Relaxed structures: SnC

One point defect at a time was put into SnC: C vacancy (site 2 of 2); Sn vacancy (site 1 of 2). The perfect cell has 32 atoms. Its lattice was held, and the atoms relaxed.

A neutral C vacancy (site 2 of 2) in SnC (P63mc), 32-atom cell, relaxed in PBEsol (GPAW):
{"group": "P3m1", "cell": {"a": 7.103, "c": 11.613}, "sites": [["C", "1a", 0, 0, 0.0006], ["C", "1b", "1/3", "2/3", 0.75], ["C", "1c", "2/3", "1/3", 0.2499], ["C", "3d", 0.1667, 0.3335, 0.2514], ["C", "3d", 0.3317, 0.1658, 0.7486], ["C", "3d", 0.5002, 0.0003, 0.0001], ["C", "3d", 0.5006, 0.0011, 0.5011], ["Sn", "1a", 0, 0, 0.1878], ["Sn", "1a", 0, 0, 0.6779], ["Sn", "1b", "1/3", "2/3", 0.938], ["Sn", "1c", "2/3", "1/3", 0.4376], ["Sn", "3d", 0, 0.5, 0.1883], ["Sn", "3d", 0.1648, 0.3296, 0.4405], ["Sn", "3d", 0.3325, 0.1662, 0.9369], ["Sn", "3d", 0.5001, 0.0001, 0.6883]]}

A neutral Sn vacancy (site 1 of 2) in SnC (P63mc), 32-atom cell, spin-polarized, relaxed in r2SCAN (VASP):
{"group": "P3m1", "cell": {"a": 7.137, "c": 11.67}, "sites": [["C", "1a", 0, 0, 0.7307], ["C", "1b", "1/3", "2/3", 0.2551], ["C", "1c", "2/3", "1/3", 0.001], ["C", "1c", "2/3", "1/3", 0.4992], ["C", "3d", 0.1668, 0.3336, 0.5011], ["C", "3d", 0.1828, 0.3657, 0.0052], ["C", "3d", 0.333, 0.1665, 0.2501], ["C", "3d", 0.5007, 0.0015, 0.749], ["Sn", "1b", "1/3", "2/3", 0.4402], ["Sn", "1c", "2/3", "1/3", 0.1883], ["Sn", "1c", "2/3", "1/3", 0.6859], ["Sn", "3d", 0.1675, 0.3349, 0.1883], ["Sn", "3d", 0.1677, 0.3354, 0.6892], ["Sn", "3d", 0.3325, 0.1662, 0.4383], ["Sn", "3d", 0.5023, 0.0046, 0.9354]]}
